Monoclinic Mg6GeZnSe8 from first principles

Mg6GeZnSe8 was modelled from Mg6SnZnO8 (C2/m; itself made from Mg3ZnO4 by substitution) by replacing O by Se, then replacing Sn by Ge.

The geometry is from PBE (VASP, 500 eV cutoff) under symmetry constraints. Single-point runs followed with the hybrid HSE06@PBE (GPAW). Values from the machine-learned potential MACE-MPA-0 follow a separate relaxation.

Computing times, on virtual CPUs of a shared server
Method | k-points | One run
PBE (VASP) | 4×4×4 | not given
HSE06@PBE (GPAW) | 2×2×2 | 2 min on 4 CPUs
MACE-MPA-0 | n/a | under 1 s on 1 CPU
One run is the wall time to compute the 16-atom cell from scratch, at fixed geometry with those k-points, plus any analysis of its bands, orbitals and charges, which differs between methods.

The HSE06@PBE k-mesh misses a band edge, which was reached by a step of 0.39 eV along the PBE bands. In PBE, the conduction edge lies off the points of symmetry and was only roughly located, which at times puts the electron mass 10% or more off. In PBE, the valence edge lies off the points of symmetry and was only roughly located, which at times puts the hole mass 10% or more off.

The crystal is monoclinic (C2/m). Its primitive cell in fractional coordinates:
a, b, c = 7.804, 7.804, 6.761 Å; α, β, γ = 106.8°, 106.8°, 59.93°
Se 0.1231 0.1231 0.7548
Se 0.6318 0.1174 0.7484
Se 0.3682 0.8826 0.2516
Se 0.3732 0.3732 0.2546
Se 0.6268 0.6268 0.7454
Se 0.1174 0.6318 0.7484
Se 0.8826 0.3682 0.2516
Se 0.8769 0.8769 0.2452
Mg 0.2513 0.2513 0.5088
Mg 0.2493 0.7507 0.5
Mg 0.5 0 0
Mg 0.7487 0.7487 0.4912
Mg 0.7507 0.2493 0.5
Mg 0 0.5 0
Zn 0 0 0
Ge 0.5 0.5 0

At 0 K, MACE-MPA-0 finds no imaginary vibration in a supercell of 32 atoms.

Property | Method and value
Band gap (eV) | PBE gives 0.64, HSE06@PBE gives 1.23
Formation energy (eV/atom) | PBE gives −0.991, MACE-MPA-0 gives −0.999
Volume per atom (Å³) | PBE gives 20.99, MACE-MPA-0 gives 21.03
Bulk modulus (GPa) | MACE-MPA-0 gives 63
Harmonic-mean electron mass (m_e) | PBE gives 0.255
Harmonic-mean hole mass (m_e) | PBE gives 0.67

In PBE the gap is indirect; the valence edge is mainly Se p and Ge s.